Crystal record: CaZrNi4Ge4 (C2/m)

The starting structure is that of TmNi2Ge2 (I4/mmm), with Tm replaced by equal parts of Ca and Zr in one ordered arrangement.

Method
We optimised the atoms and lattice with plane-wave PBEsol in GPAW, keeping the symmetry. For comparison we relaxed it with the machine-learned potential PET-OMat-S.

Computing times, on virtual CPUs of a shared server
Method | k-points | One run
PBEsol (GPAW) | 9×9×4 | 11 min on 8 CPUs
PET-OMat-S | n/a | under 1 s on 1 CPU
One run is the wall time to compute the 10-atom cell from scratch, at fixed geometry with those k-points, plus any analysis of its bands, orbitals and charges, which differs between methods.

The density of states is a broadened average over interpolated bands, and can be 20% or more from the value at the Fermi level itself. The properties listed below are for a state with no moment on Ni.

Structure
The crystal is monoclinic (C2/m). Its primitive cell in POSCAR format:
CaZrNi4Ge4
1.0
-1.9643 -1.958 4.9182
1.9643 -1.958 4.9182
0 7.867 -0.0007
Ca Ni Ge Zr
1 4 4 1
Direct
0 0 0.5
0.7477 0.7477 0.6271
0.2462 0.2462 0.8773
0.7538 0.7538 0.1227
0.2523 0.2523 0.3729
0.3717 0.3717 0.6932
0.622 0.622 0.818
0.378 0.378 0.182
0.6283 0.6283 0.3068
0 0 0

Properties
Property | Method and value
Formation energy (eV/atom) | PBEsol gives −0.590, PET-OMat-S gives −0.536
Volume per atom (Å³) | PBEsol gives 15.20, PET-OMat-S gives 15.72
Bulk modulus (GPa) | PET-OMat-S gives 121
Density of states at E_F (states/eV per atom) | PBEsol gives 0.70

It has no band gap in PBEsol, and the states at the Fermi level are mainly Ni d.

Stability
At 0 K, PET-OMat-S finds no imaginary vibration in a supercell of 80 atoms.